Relaxed structures: HfNbN2

Biaxial strain was applied to HfNbN2 in the (0001) plane. Positive strain is tensile. The atoms and the rest of the lattice relaxed, so that the only stress is the imposed one.

HfNbN2 (P-6m2), +0.5% biaxial strain in the (0001) plane, relaxed in PBE (Quantum ESPRESSO):
{"group": "P-6m2", "cell": {"a": 3.068, "c": 5.546}, "sites": [["Hf", "1d", "1/3", "2/3", 0.5], ["N", "2i", "2/3", "1/3", 0.2431], ["Nb", "1a", 0, 0, 0]]}

HfNbN2 (P-6m2), +1% biaxial strain in the (0001) plane, relaxed in PBE (Quantum ESPRESSO):
{"group": "P-6m2", "cell": {"a": 3.084, "c": 5.532}, "sites": [["Hf", "1d", "1/3", "2/3", 0.5], ["N", "2i", "2/3", "1/3", 0.2433], ["Nb", "1a", 0, 0, 0]]}

HfNbN2 (P-6m2), +1.5% biaxial strain in the (0001) plane, relaxed in PBE (Quantum ESPRESSO):
{"group": "P-6m2", "cell": {"a": 3.099, "c": 5.517}, "sites": [["Hf", "1d", "1/3", "2/3", 0.5], ["N", "2i", "2/3", "1/3", 0.2434], ["Nb", "1a", 0, 0, 0]]}

HfNbN2 (P-6m2), +1.5% biaxial strain in the (0001) plane, other dimensions held, relaxed in PBE (Quantum ESPRESSO):
{"group": "P-6m2", "cell": {"a": 3.099, "c": 5.561}, "sites": [["Hf", "1d", "1/3", "2/3", 0.5], ["N", "2i", "2/3", "1/3", 0.2432], ["Nb", "1a", 0, 0, 0]]}
